Relaxed structures: Cd8SSeTe6

One point defect at a time was put into Cd8SSeTe6: Cd vacancy (site 5 of 8); S-on-Te antisite (site 3 of 6); Cd interstitial. The perfect cell has 48 atoms. Its lattice was held, and the atoms relaxed.

Cd8SSeTe6 (R3m), relaxed in r2SCAN:
{"group": "R3m", "cell": {"a": 4.542, "c": 88.982}, "sites": [["Cd", "3a", 0, 0, 0.0017], ["Cd", "3a", 0, 0, 0.1265], ["Cd", "3a", 0, 0, 0.2486], ["Cd", "3a", 0, 0, 0.3733], ["Cd", "3a", 0, 0, 0.5031], ["Cd", "3a", 0, 0, 0.6251], ["Cd", "3a", 0, 0, 0.75], ["Cd", "3a", 0, 0, 0.872], ["S", "3a", 0, 0, 0.5317], ["Se", "3a", 0, 0, 0.0315], ["Te", "3a", 0, 0, 0.1583], ["Te", "3a", 0, 0, 0.2804], ["Te", "3a", 0, 0, 0.4052], ["Te", "3a", 0, 0, 0.6569], ["Te", "3a", 0, 0, 0.7818], ["Te", "3a", 0, 0, 0.9038]]}

Cd8SSeTe6 (R3m), relaxed in PBEsol:
{"group": "R3m", "cell": {"a": 4.497, "c": 88.07}, "sites": [["Cd", "3a", 0, 0, 0.1281], ["Cd", "3a", 0, 0, 0.25], ["Cd", "3a", 0, 0, 0.3749], ["Cd", "3a", 0, 0, 0.4969], ["Cd", "3a", 0, 0, 0.6267], ["Cd", "3a", 0, 0, 0.7514], ["Cd", "3a", 0, 0, 0.8734], ["Cd", "3a", 0, 0, 0.9983], ["S", "3a", 0, 0, 0.4682], ["Se", "3a", 0, 0, 0.9684], ["Te", "3a", 0, 0, 0.0961], ["Te", "3a", 0, 0, 0.2182], ["Te", "3a", 0, 0, 0.3431], ["Te", "3a", 0, 0, 0.5948], ["Te", "3a", 0, 0, 0.7197], ["Te", "3a", 0, 0, 0.8417]]}

A neutral Cd vacancy (site 5 of 8) in Cd8SSeTe6 (R3m), 48-atom cell, relaxed in r2SCAN:
47
Lattice="-6.8125 -3.9332 0 6.8125 -3.9332 0 2.2708 1.3111 29.6608" pbc="T T T"
Te 0 -5.483 0.746
Te -2.063 -1.191 0.745
Te 2.065 -1.192 0.746
Cd 0.001 -5.237 3.528
Cd -2.275 -1.313 3.527
Cd 2.278 -1.314 3.528
Te -4.539 -2.621 4.63
Te 0.001 -2.622 4.63
Te 4.542 -2.621 4.63
Cd -4.535 -2.618 7.455
Cd 0.001 -2.628 7.456
Cd 4.537 -2.618 7.456
Te -2.27 -3.933 8.506
Te 2.272 -3.933 8.506
Te 0.001 0.001 8.491
Cd -2.27 -3.933 11.348
Cd 2.272 -3.933 11.348
Cd 0.001 0 11.337
S 0.001 -5.245 11.992
S -2.269 -1.31 11.992
S 2.27 -1.31 11.992
Cd 0.001 -5.246 14.54
Cd -2.269 -1.31 14.54
Cd 2.27 -1.31 14.54
Te -4.541 -2.622 15.589
Te 0 -2.623 15.588
Te 4.541 -2.622 15.588
Cd -4.542 -2.622 18.429
Cd -0.001 -2.623 18.427
Cd 4.541 -2.622 18.427
Te -2.271 -3.934 19.472
Te 2.27 -3.933 19.472
Te -0.001 -0.001 19.471
Cd -2.278 -3.931 22.328
Cd 2.269 -3.941 22.328
Cd 0.004 0.002 22.328
Te -0.004 -5.244 23.353
Te -2.269 -1.31 23.353
Te 2.269 -1.315 23.353
Cd 0.073 -5.289 26.263
Cd -2.348 -1.355 26.264
Cd 2.269 -1.225 26.263
Se -0.002 -2.623 26.908
Se 4.54 -2.623 26.908
Se -4.544 -2.623 27.067
Cd 0.001 -2.622 29.601
Cd 4.542 -2.622 29.601

A neutral Cd vacancy (site 5 of 8) in Cd8SSeTe6 (R3m), 48-atom cell, relaxed in PBEsol:
47
Lattice="-6.7451 -3.8943 0 6.7451 -3.8943 0 2.2484 1.2981 29.3566" pbc="T T T"
Te 0.001 -5.481 0.709
Te -1.997 -1.153 0.707
Te 1.999 -1.153 0.709
Cd 0.002 -5.19 3.463
Cd -2.247 -1.297 3.463
Cd 2.252 -1.298 3.463
Te -4.49 -2.592 4.557
Te 0.002 -2.6 4.558
Te 4.494 -2.593 4.558
Cd -4.488 -2.591 7.356
Cd 0.001 -2.603 7.356
Cd 4.492 -2.591 7.356
Te -2.247 -3.893 8.403
Te 2.25 -3.894 8.403
Te 0.002 0.001 8.384
Cd -2.248 -3.894 11.221
Cd 2.249 -3.894 11.221
Cd 0.001 0 11.208
S 0 -5.194 11.86
S -2.246 -1.297 11.86
S 2.247 -1.297 11.86
Cd 0 -5.195 14.387
Cd -2.247 -1.297 14.387
Cd 2.246 -1.297 14.387
Te -4.496 -2.596 15.436
Te 0 -2.598 15.435
Te 4.495 -2.596 15.435
Cd -4.497 -2.597 18.248
Cd -0.001 -2.597 18.246
Cd 4.496 -2.597 18.246
Te -2.249 -3.895 19.288
Te 2.247 -3.894 19.288
Te -0.002 -0.001 19.287
Cd -2.253 -3.893 22.115
Cd 2.247 -3.899 22.115
Cd 0.002 0.001 22.114
Te -0.002 -5.193 23.137
Te -2.25 -1.299 23.138
Te 2.247 -1.299 23.137
Cd 0.08 -5.241 26.016
Cd -2.332 -1.347 26.016
Cd 2.246 -1.204 26.016
Se -0.002 -2.597 26.644
Se 4.495 -2.597 26.644
Se -4.499 -2.597 26.878
Cd 0.001 -2.596 29.324
Cd 4.498 -2.595 29.324

A neutral S-on-Te antisite (site 3 of 6) in Cd8SSeTe6 (R3m), 48-atom cell, relaxed in r2SCAN:
48
Lattice="-6.8125 -3.9332 0 6.8125 -3.9332 0 2.2708 1.3111 29.6608" pbc="T T T"
Te 0 -5.244 0.842
S -2.271 -1.311 0.841
Te 2.271 -1.311 0.842
Cd -2.271 -1.311 3.427
Cd 0 -5.244 3.668
Cd 2.271 -1.311 3.668
Te 4.542 -2.671 4.623
Te -4.499 -2.598 4.623
Te -0.042 -2.598 4.623
Cd -4.519 -2.609 7.463
Cd -0.023 -2.609 7.463
Cd 4.542 -2.648 7.463
Te -2.271 -3.951 8.495
Te 2.255 -3.924 8.495
Te 0.016 0.009 8.496
Cd -2.271 -3.936 11.345
Cd 2.269 -3.932 11.345
Cd 0.002 0.001 11.346
S 0 -5.244 11.985
S -2.271 -1.311 11.977
S 2.271 -1.311 11.985
Cd 0 -5.244 14.538
Cd -2.271 -1.311 14.531
Cd 2.271 -1.311 14.538
Te -4.541 -2.622 15.575
Te -0.001 -2.62 15.575
Te 4.542 -2.624 15.575
Cd -4.546 -2.624 18.415
Cd -0.001 -2.616 18.415
Cd 4.546 -2.626 18.415
Te -2.271 -3.934 19.446
Te 2.27 -3.933 19.446
Te 0.001 0 19.467
Cd -2.271 -3.933 22.284
Cd 2.271 -3.933 22.284
Cd 0 0 22.313
Te 0 -5.235 23.33
Te -2.278 -1.315 23.329
Te 2.278 -1.315 23.33
Cd 0 -5.229 26.181
Cd -2.284 -1.318 26.18
Cd 2.284 -1.318 26.181
Se -4.566 -2.636 26.955
Se 0 -2.593 26.955
Se 4.567 -2.636 26.955
Cd 4.701 -2.714 29.626
Cd 0 -2.438 29.626
Cd 2.112 1.219 29.626

A neutral S-on-Te antisite (site 3 of 6) in Cd8SSeTe6 (R3m), 48-atom cell, relaxed in PBEsol:
48
Lattice="-6.7451 -3.8943 0 6.7451 -3.8943 0 2.2484 1.2981 29.3566" pbc="T T T"
Te 0 -5.192 0.836
S -2.248 -1.298 0.835
Te 2.248 -1.298 0.836
Cd -2.248 -1.298 3.391
Cd 0 -5.192 3.634
Cd 2.248 -1.298 3.634
Te -4.454 -2.571 4.578
Te -0.043 -2.571 4.578
Te 4.497 -2.646 4.578
Cd -4.473 -2.583 7.386
Cd -0.024 -2.582 7.386
Cd 4.497 -2.623 7.386
Te -2.248 -3.914 8.408
Te 2.232 -3.885 8.408
Te 0.017 0.01 8.408
Cd -2.249 -3.897 11.231
Cd 2.246 -3.893 11.231
Cd 0.002 0.001 11.232
S -2.249 -1.298 11.849
S 0 -5.192 11.858
S 2.248 -1.298 11.858
Cd 0 -5.192 14.389
Cd -2.249 -1.299 14.381
Cd 2.249 -1.299 14.389
Te -4.497 -2.596 15.417
Te -0.002 -2.594 15.417
Te 4.497 -2.599 15.417
Cd -4.501 -2.598 18.225
Cd -0.001 -2.59 18.225
Cd 4.502 -2.6 18.225
Te -2.248 -3.895 19.246
Te 2.248 -3.894 19.246
Te 0.001 0 19.267
Cd -2.248 -3.894 22.052
Cd 2.249 -3.894 22.052
Cd 0 0 22.082
Te 0 -5.183 23.088
Te -2.256 -1.302 23.087
Te 2.256 -1.302 23.088
Cd 0 -5.178 25.91
Cd -2.26 -1.305 25.91
Cd 2.261 -1.305 25.91
Se -4.52 -2.609 26.677
Se 0 -2.57 26.677
Se 4.52 -2.61 26.677
Cd 4.654 -2.687 29.326
Cd 0 -2.414 29.326
Cd 2.091 1.207 29.326

A neutral Cd interstitial in Cd8SSeTe6 (R3m), 48-atom cell, relaxed in r2SCAN:
49
Lattice="-6.8125 -3.9332 0 6.8125 -3.9332 0 2.2708 1.3111 29.6608" pbc="T T T"
Te 2.271 -1.311 0.855
Te 0 -5.244 0.997
Te -2.271 -1.311 0.997
Cd 2.271 -1.311 3.672
Cd 0 -5.244 3.808
Cd -2.271 -1.311 3.808
Te -4.542 -2.648 4.757
Te 0.022 -2.609 4.757
Te 4.519 -2.609 4.757
Cd -4.542 -2.635 7.569
Cd 0.011 -2.616 7.569
Cd 4.53 -2.616 7.569
Te -2.263 -3.929 8.559
Te 2.27 -3.943 8.559
Te 6.804 -3.929 8.559
Cd -2.27 -3.933 11.38
Cd 2.271 -3.934 11.381
Cd 6.811 -3.933 11.381
S 0 -5.244 11.968
S -2.271 -1.312 11.968
S 2.271 -1.311 11.964
Cd 0 -5.244 14.498
Cd -2.271 -1.311 14.498
Cd 2.271 -1.311 14.494
Te -4.543 -2.622 15.499
Te 0.002 -2.621 15.498
Te 4.541 -2.623 15.499
Cd 2.247 -6.542 18.307
Cd 0.025 -2.608 18.307
Cd 4.542 -2.649 18.307
Te -2.27 -3.933 19.258
Te 2.271 -3.933 19.332
Te 0 0 19.332
Cd -2.271 -3.933 22.026
Cd 2.271 -3.933 22.151
Cd 0 0 22.151
Te 0.022 -5.256 23.202
Te 4.542 -5.22 23.202
Te 2.25 -1.323 23.202
Cd -2.271 -3.933 25.044
Cd -0.029 -5.227 26.247
Cd -2.271 -1.345 26.247
Cd 2.3 -1.294 26.247
Se 2.146 -6.483 26.975
Se 4.542 -2.766 26.975
Se 0.125 -2.55 26.975
Cd 2.227 -6.53 29.621
Cd 4.542 -2.673 29.621
Cd 0.044 -2.597 29.621

A neutral Cd interstitial in Cd8SSeTe6 (R3m), 48-atom cell, relaxed in PBEsol:
49
Lattice="-6.7451 -3.8943 0 6.7451 -3.8943 0 2.2484 1.2981 29.3566" pbc="T T T"
Te 2.248 -1.298 0.859
Te 0 -5.193 0.976
Te -2.249 -1.298 0.976
Cd 2.248 -1.298 3.647
Cd 0 -5.193 3.761
Cd -2.249 -1.298 3.761
Te -4.497 -2.618 4.707
Te 0.019 -2.585 4.707
Te 4.477 -2.585 4.707
Cd -4.497 -2.607 7.492
Cd 0.009 -2.591 7.492
Cd 4.487 -2.591 7.492
Te -2.242 -3.891 8.472
Te 2.248 -3.903 8.472
Te 6.738 -3.891 8.472
Cd -2.248 -3.894 11.272
Cd 2.248 -3.895 11.272
Cd 6.744 -3.894 11.272
S 0 -5.192 11.843
S -2.249 -1.298 11.843
S 2.248 -1.298 11.839
Cd 2.249 -1.298 14.348
Cd 0 -5.192 14.351
Cd -2.248 -1.298 14.351
Te -4.497 -2.596 15.346
Te 0.001 -2.595 15.346
Te 4.496 -2.597 15.346
Cd 2.231 -6.48 18.124
Cd 0.019 -2.585 18.124
Cd 4.497 -2.616 18.124
Te -2.247 -3.894 19.083
Te 2.249 -3.894 19.134
Te 0 0.001 19.134
Cd -2.248 -3.894 21.83
Cd 2.249 -3.894 21.918
Cd 0.001 0.001 21.918
Te 0.027 -5.207 22.971
Te 4.497 -5.162 22.971
Te 2.223 -1.313 22.971
Cd -2.249 -3.894 24.809
Cd 0.001 -5.193 25.951
Cd 4.497 -5.192 25.951
Cd 2.247 -1.299 25.951
Se 2.155 -6.437 26.686
Se 4.496 -2.703 26.686
Se 0.092 -2.543 26.686
Cd 2.212 -6.47 29.313
Cd 0.036 -2.575 29.314
Cd 4.496 -2.638 29.313
